Relaxed structures: NbPt2Se6

The amount of Bi in NbPt2Se6 was varied, by putting it in place of one Pt atom in cells of 36 and 18 atoms. In each cell the atoms and the lattice relaxed.

Bi substituting for Pt in NbPt2Se6 (P-3m1), 12.5% Bi, relaxed in rev-vdW-DF2 (VASP):
{"group": "P3m1", "cell": {"a": 7.375, "c": 17.024}, "sites": [["Bi", "1a", 0, 0, 0.3388], ["Nb", "1a", 0, 0, 0.9968], ["Nb", "3d", 0.5008, 0.0016, 0.9951], ["Pt", "1a", 0, 0, 0.6619], ["Pt", "3d", 0.5001, 0.0002, 0.3424], ["Pt", "3d", 0.5005, 0.001, 0.6631], ["Se", "1b", "1/3", "2/3", 0.2626], ["Se", "1b", "1/3", "2/3", 0.5851], ["Se", "1b", "1/3", "2/3", 0.9028], ["Se", "1c", "2/3", "1/3", 0.0864], ["Se", "1c", "2/3", "1/3", 0.4219], ["Se", "1c", "2/3", "1/3", 0.743], ["Se", "3d", 0.1665, 0.333, 0.7414], ["Se", "3d", 0.1669, 0.3338, 0.0891], ["Se", "3d", 0.1817, 0.3634, 0.4307], ["Se", "3d", 0.3321, 0.1661, 0.9027], ["Se", "3d", 0.3341, 0.1671, 0.5833], ["Se", "3d", 0.3701, 0.1851, 0.2524]]}

Bi substituting for Pt in NbPt2Se6 (P-3m1), 25% Bi, relaxed in rev-vdW-DF2 (VASP) (doubtful):
18
Lattice="3.2073 0 -1.8517 -3.2073 0 -1.8517 0 33.998 0" pbc="T T T"
Se -1.069 1.169 -1.852
Se 1.069 3.968 -1.852
Se -1.069 7.785 -1.852
Se 1.069 10.235 -1.852
Se -1.069 12.913 -1.852
Se 1.069 15.612 -1.852
Se -1.069 18.761 -1.852
Se 1.069 21.463 -1.852
Se -1.069 24.132 -1.852
Se 1.069 26.636 -1.852
Se -1.069 29.306 -1.852
Se 1.069 32.018 -1.852
Bi 0 5.852 0
Pt 0 11.583 0
Nb 0 17.186 0
Pt 0 22.804 0
Pt 0 27.964 0
Nb 0 33.595 0
